Relaxed structures: TiTa4W5

In TiTa4W5, every Ti atom was replaced by Al, Cu or Hf. Each began in the structure of TiTa4W5, and the atoms and the lattice relaxed within its symmetry.

TiTa4W5 (P4/mmm), relaxed in PBEsol (VASP):
{"group": "P4/mmm", "cell": {"a": 3.199, "c": 15.959}, "sites": [["Ta", "2g", 0, 0, 0.1974], ["Ta", "2g", 0, 0, 0.3992], ["Ti", "1a", 0, 0, 0], ["W", "1d", 0.5, 0.5, 0.5], ["W", "2h", 0.5, 0.5, 0.0973], ["W", "2h", 0.5, 0.5, 0.2982]]}

AlTa4W5 (P4/mmm), relaxed in PBEsol (VASP):
{"group": "P4/mmm", "cell": {"a": 3.261, "c": 15.319}, "sites": [["Al", "1a", 0, 0, 0], ["Ta", "2g", 0, 0, 0.1901], ["Ta", "2g", 0, 0, 0.3966], ["W", "1d", 0.5, 0.5, 0.5], ["W", "2h", 0.5, 0.5, 0.0889], ["W", "2h", 0.5, 0.5, 0.294]]}

CuTa4W5 (P4/mmm), relaxed in PBEsol (VASP):
{"group": "P4/mmm", "cell": {"a": 3.219, "c": 15.411}, "sites": [["Cu", "1a", 0, 0, 0], ["Ta", "2g", 0, 0, 0.1887], ["Ta", "2g", 0, 0, 0.3963], ["W", "1d", 0.5, 0.5, 0.5], ["W", "2h", 0.5, 0.5, 0.0868], ["W", "2h", 0.5, 0.5, 0.2915]]}

HfTa4W5 (P4/mmm), relaxed in PBEsol (VASP):
{"group": "P4/mmm", "cell": {"a": 3.218, "c": 16.21}, "sites": [["Hf", "1a", 0, 0, 0], ["Ta", "2g", 0, 0, 0.2031], ["Ta", "2g", 0, 0, 0.4013], ["W", "1d", 0.5, 0.5, 0.5], ["W", "2h", 0.5, 0.5, 0.1066], ["W", "2h", 0.5, 0.5, 0.3025]]}
